Relaxed structures: BaAlSi

The amount of Ga in BaAlSi was varied, by putting it in place of one Si atom in cells of 24 and 12 atoms. In each cell the atoms and the lattice relaxed.

BaAlSi (P-6m2), relaxed in PBEsol (GPAW):
{"group": "P-6m2", "cell": {"a": 4.293, "c": 5.077}, "sites": [["Al", "1f", "2/3", "1/3", 0.5], ["Ba", "1a", 0, 0, 0], ["Si", "1d", "1/3", "2/3", 0.5]]}

Ga substituting for Si in BaAlSi (P-6m2), 12.5% Ga, relaxed in r2SCAN (VASP):
{"group": "P-6m2", "cell": {"a": 8.652, "c": 10.404}, "sites": [["Al", "1e", "2/3", "1/3", 0], ["Al", "1f", "2/3", "1/3", 0.5], ["Al", "3j", 0.1665, 0.333, 0], ["Al", "3k", 0.1667, 0.3335, 0.5], ["Ba", "2h", "1/3", "2/3", 0.2484], ["Ba", "6n", 0.3354, 0.1677, 0.2497], ["Ga", "1a", 0, 0, 0], ["Si", "1b", 0, 0, 0.5], ["Si", "3j", 0.002, 0.501, 0], ["Si", "3k", 0.0006, 0.5003, 0.5]]}

Ga substituting for Si in BaAlSi (P-6m2), 12.5% Ga, relaxed in PBEsol (GPAW):
{"group": "P-6m2", "cell": {"a": 8.631, "c": 10.156}, "sites": [["Al", "1e", "2/3", "1/3", 0], ["Al", "1f", "2/3", "1/3", 0.5], ["Al", "3j", 0.1672, 0.3344, 0], ["Al", "3k", 0.1667, 0.3334, 0.5], ["Ba", "2h", "1/3", "2/3", 0.2489], ["Ba", "6n", 0.3355, 0.1677, 0.2498], ["Ga", "1a", 0, 0, 0], ["Si", "1b", 0, 0, 0.5], ["Si", "3j", 0.0016, 0.5008, 0], ["Si", "3k", 0.0006, 0.5003, 0.5]]}

Ga substituting for Si in BaAlSi (P-6m2), 25% Ga, relaxed in r2SCAN (VASP):
12
Lattice="-4.3477 0 -5.196 4.3477 0 -5.196 4.3477 -7.5356 0" pbc="T T T"
Al 2.177 -6.278 -7.794
Ga 4.348 -5.029 -7.794
Al 0 -2.51 -7.794
Si 2.184 -1.246 -7.794
Ba -2.174 -3.754 -5.196
Ba 2.174 -3.754 -5.196
Ba 0 -0.014 -5.182
Al 2.171 -6.278 -2.598
Si 4.348 -5.039 -2.598
Al 0 -2.514 -2.598
Si 2.164 -1.246 -2.598
Ba 0 -0.014 -0.014

Ga substituting for Si in BaAlSi (P-6m2), 25% Ga, relaxed in PBEsol (GPAW):
12
Lattice="-4.3381 0 -5.0731 4.3381 0 -5.0731 4.3381 -7.5185 0" pbc="T T T"
Al 2.162 -6.269 -7.61
Ga 4.338 -5.017 -7.61
Al 0 -2.506 -7.61
Si 2.177 -1.245 -7.61
Ba -2.169 -3.744 -5.073
Ba 2.169 -3.744 -5.073
Ba 0 -0.015 -5.063
Al 2.176 -6.269 -2.537
Si 4.338 -5.025 -2.537
Al 0 -2.498 -2.537
Si 2.161 -1.245 -2.537
Ba 0 -0.015 -0.01
